Relaxed structures: La3NbO7

In La3NbO7, a fraction x of the La atoms was replaced by Lu. Every composition used one cell of 22 atoms with 6 of these sites, and the atoms and the lattice relaxed.

La3NbO7 (Cmcm), relaxed in HSE06 (VASP):
{"group": "Cmcm", "cell": {"a": 11.128, "b": 7.569, "c": 7.763}, "sites": [["La", "4a", 0, 0, 0], ["La", "8g", 0.2264, 0.297, 0.25], ["Nb", "4b", 0, 0.5, 0], ["O", "4c", 0, 0.4387, 0.25], ["O", "8g", 0.1305, 0.0232, 0.25], ["O", "16h", 0.1241, 0.3154, 0.5316]]}

La2LuNbO7 (Ama2), relaxed in HSE06 (VASP):
{"group": "Ama2", "cell": {"a": 7.668, "b": 7.509, "c": 10.776}, "sites": [["La", "4a", 0, 0, 0.9956], ["La", "4b", 0.25, 0.2049, 0.2728], ["Lu", "4b", 0.25, 0.2233, 0.735], ["Nb", "4a", 0, 0, 0.5061], ["O", "4b", 0.25, 0.063, 0.4987], ["O", "4b", 0.25, 0.4739, 0.6288], ["O", "4b", 0.25, 0.4881, 0.3546], ["O", "8c", 0.0148, 0.3092, 0.1295], ["O", "8c", 0.044, 0.3169, 0.8747]]}

La2LuNbO7 (Ama2), relaxed in PBEsol (VASP):
{"group": "Ama2", "cell": {"a": 7.643, "b": 7.407, "c": 10.686}, "sites": [["La", "4a", 0, 0, 0.9936], ["La", "4b", 0.25, 0.1967, 0.2745], ["Lu", "4b", 0.25, 0.2189, 0.7301], ["Nb", "4a", 0, 0, 0.508], ["O", "4b", 0.25, 0.0724, 0.5059], ["O", "4b", 0.25, 0.4719, 0.6252], ["O", "4b", 0.25, 0.4847, 0.3521], ["O", "8c", 0.0193, 0.3041, 0.1313], ["O", "8c", 0.0504, 0.3191, 0.874]]}

La2LuNbO7 (Ama2), relaxed in r2SCAN (VASP):
{"group": "Ama2", "cell": {"a": 7.689, "b": 7.495, "c": 10.767}, "sites": [["La", "4a", 0, 0, 0.9939], ["La", "4b", 0.25, 0.1999, 0.2735], ["Lu", "4b", 0.25, 0.2216, 0.7325], ["Nb", "4a", 0, 0, 0.5078], ["O", "4b", 0.25, 0.0695, 0.5039], ["O", "4b", 0.25, 0.4723, 0.6265], ["O", "4b", 0.25, 0.4862, 0.352], ["O", "8c", 0.0173, 0.3066, 0.1307], ["O", "8c", 0.0488, 0.3192, 0.8742]]}

LaLu2NbO7 (Cmcm), relaxed in HSE06 (VASP):
{"group": "Cmcm", "cell": {"a": 10.514, "b": 7.399, "c": 7.529}, "sites": [["La", "4a", 0, 0, 0], ["Lu", "8g", 0.2325, 0.2812, 0.25], ["Nb", "4b", 0, 0.5, 0], ["O", "4c", 0, 0.4248, 0.25], ["O", "8g", 0.1434, 0.0187, 0.25], ["O", "16h", 0.1303, 0.311, 0.5332]]}

LaLu2NbO7 (Cmcm), relaxed in PBEsol (VASP):
{"group": "Cmcm", "cell": {"a": 10.444, "b": 7.328, "c": 7.49}, "sites": [["La", "4a", 0, 0, 0], ["Lu", "8g", 0.2301, 0.2849, 0.25], ["Nb", "4b", 0, 0.5, 0], ["O", "4c", 0, 0.4159, 0.25], ["O", "8g", 0.1433, 0.0204, 0.25], ["O", "16h", 0.1315, 0.3096, 0.537]]}

LaLu5Nb2O14 (C2/m), unstable to distortion according to a learned potential, relaxed in PBEsol (VASP):
{"group": "C2/m", "cell": {"a": 7.262, "b": 10.376, "c": 7.41, "beta": 90.02}, "sites": [["La", "2a", 0, 0, 0], ["Lu", "2c", 0, 0, 0.5], ["Lu", "8j", 0.2134, 0.2709, 0.2547], ["Nb", "2b", 0, 0.5, 0], ["Nb", "2d", 0, 0.5, 0.5], ["O", "4i", 0.0874, 0.5, 0.2496], ["O", "8j", 0.0211, 0.1377, 0.7354], ["O", "8j", 0.1915, 0.3676, 0.9614], ["O", "8j", 0.1924, 0.3696, 0.5382]]}

LaLu5Nb2O14 (C2/m), unstable to distortion according to a learned potential, relaxed in r2SCAN (VASP):
{"group": "C2/m", "cell": {"a": 7.321, "b": 10.426, "c": 7.439, "beta": 90.01}, "sites": [["La", "2a", 0, 0, 0], ["Lu", "2c", 0, 0, 0.5], ["Lu", "8j", 0.215, 0.2698, 0.255], ["Nb", "2b", 0, 0.5, 0], ["Nb", "2d", 0, 0.5, 0.5], ["O", "4i", 0.0856, 0.5, 0.2496], ["O", "8j", 0.0204, 0.1382, 0.7349], ["O", "8j", 0.1904, 0.3677, 0.9624], ["O", "8j", 0.1915, 0.37, 0.5371]]}

Lu3NbO7 (Cmcm), unstable to distortion according to a learned potential, relaxed in HSE06 (VASP):
{"group": "Cmcm", "cell": {"a": 10.391, "b": 7.246, "c": 7.377}, "sites": [["Lu", "4a", 0, 0, 0], ["Lu", "8g", 0.2304, 0.2844, 0.25], ["Nb", "4b", 0, 0.5, 0], ["O", "4c", 0, 0.4189, 0.25], ["O", "8g", 0.1332, 0.0199, 0.25], ["O", "16h", 0.1298, 0.3067, 0.5353]]}

Lu3NbO7 (Cmcm), unstable to distortion according to a learned potential, relaxed in PBEsol (VASP):
{"group": "Cmcm", "cell": {"a": 10.336, "b": 7.167, "c": 7.338}, "sites": [["Lu", "4a", 0, 0, 0], ["Lu", "8g", 0.2284, 0.2883, 0.25], ["Nb", "4b", 0, 0.5, 0], ["O", "4c", 0, 0.411, 0.25], ["O", "8g", 0.1327, 0.0218, 0.25], ["O", "16h", 0.1308, 0.3047, 0.5387]]}

Lu3NbO7 (Cmcm), unstable to distortion according to a learned potential, relaxed in r2SCAN (VASP):
{"group": "Cmcm", "cell": {"a": 10.382, "b": 7.228, "c": 7.368}, "sites": [["Lu", "4a", 0, 0, 0], ["Lu", "8g", 0.2294, 0.2856, 0.25], ["Nb", "4b", 0, 0.5, 0], ["O", "4c", 0, 0.4134, 0.25], ["O", "8g", 0.1331, 0.0206, 0.25], ["O", "16h", 0.1304, 0.3054, 0.5372]]}
